Relaxed structures: ZrO2

A uniaxial stress strained ZrO2 along [001]. Positive strain is tensile. The atoms and the rest of the lattice relaxed, so that the only stress is the imposed one.

ZrO2 (P42/nmc), -1% uniaxial strain along [001], relaxed in PBEsol (Quantum ESPRESSO):
{"group": "P4_2/nmc", "origin": 2, "cell": {"a": 3.589, "c": 5.126}, "sites": [["O", "4d", 0.25, 0.25, 0.0456], ["Zr", "2b", 0.25, 0.75, 0.75]]}

ZrO2 (P42/nmc), +1% uniaxial strain along [001], relaxed in PBEsol (Quantum ESPRESSO):
{"group": "P4_2/nmc", "origin": 2, "cell": {"a": 3.581, "c": 5.23}, "sites": [["O", "4d", 0.25, 0.25, 0.0515], ["Zr", "2b", 0.25, 0.75, 0.75]]}

ZrO2 (P42/nmc), +2% uniaxial strain along [001], relaxed in PBEsol (Quantum ESPRESSO):
{"group": "P4_2/nmc", "origin": 2, "cell": {"a": 3.578, "c": 5.282}, "sites": [["O", "4d", 0.25, 0.25, 0.0543], ["Zr", "2b", 0.25, 0.75, 0.75]]}

ZrO2 (P42/nmc), +2% uniaxial strain along [001], other dimensions held, relaxed in PBEsol (Quantum ESPRESSO):
{"group": "P4_2/nmc", "origin": 2, "cell": {"a": 3.585, "c": 5.282}, "sites": [["O", "4d", 0.25, 0.25, 0.0549], ["Zr", "2b", 0.25, 0.75, 0.75]]}
